Crystal record: Nb4O5 (I4/m)

Nb4O5 was derived from Nb4N5 (I4/m) by replacing N by O.

Method
VASP relaxed the cell in r2SCAN, with PBE PAW potentials (O, Nb_sv), a 520 eV cutoff, Gaussian smearing of 0.1 eV. That geometry also served for RPA@r2SCAN (VASP). A copy was also relaxed with PBEsol (VASP) and the machine-learned potential MACE-MPA-0.

Computing times, on virtual CPUs of a shared Intel Xeon server
Method | k-points | One run
r2SCAN (VASP) | 9×9×9 | not given
PBEsol (VASP) | 9×9×9 | not given
r2SCAN-L (VASP) | 9×9×9 | not given
RPA@r2SCAN (VASP) | n/a | not given
MACE-MPA-0 | n/a | under 1 s on 1 CPU
PBEsol+DMFT (w2dynamics) | 10×10×10 | 11 min on 8 CPUs
One run is the wall time to compute the 9-atom cell from scratch, at fixed geometry with those k-points, plus any analysis of its bands, orbitals and charges, which differs between methods. The RPA's time for a cell covers about twenty starts of its program, on the primitive cell and several k-meshes, which count as one run. DMFT's k-points and times are for primitive cells, which can have fewer atoms, and one run covers its bands and all the iterations of its loop.

A machine-learned potential finds that this structure, once disturbed, distorts and gains at least 45 meV per atom. The RPA's numerical error is about 5 meV per atom in a crystal with a clear gap and 15 in one without, or at times three times that, so it doesn't resolve smaller differences. The density of states is a broadened average over interpolated bands, and can be 20% or more from the value at the Fermi level itself.

Structure
data_Nb4O5
_symmetry_space_group_name_H-M 'I4/m'
_symmetry_Int_Tables_number 87
_cell_length_a 6.816
_cell_length_b 6.816
_cell_length_c 4.267
_cell_angle_alpha 90
_cell_angle_beta 90
_cell_angle_gamma 90
loop_
_atom_site_label
_atom_site_fract_x
_atom_site_fract_y
_atom_site_fract_z
O1 0 0 0
O2 0.3909 0.2275 0
Nb1 0.086 0.3131 0

Stability
At 0 K, MACE-MPA-0 finds no imaginary vibration in a supercell of 72 atoms.

Properties
Formation energy (eV/atom): r2SCAN gives −2.157, PBEsol gives −2.093, RPA@r2SCAN gives −2.070, MACE-MPA-0 gives −2.045
Volume per atom (Å³): r2SCAN gives 11.01, PBEsol gives 10.73, MACE-MPA-0 gives 11.32
Bulk modulus (GPa): MACE-MPA-0 gives 194
Density of states at E_F (states/eV per atom): r2SCAN gives 0.34, PBEsol gives 0.32

It has no band gap in r2SCAN, and the states at the Fermi level are mainly Nb d. Dynamical mean-field theory (PBEsol+DMFT in w2dynamics; U = 3.1 eV and J = 0.48 eV on Nb d; a static U of 8 eV on O p) describes the paramagnet at 600 K. Such results depend on U and J, and some true Mott insulators stay metals. The paramagnet is a Fermi liquid. It has a mass enhancement of 1.1 and no large unscreened d moment.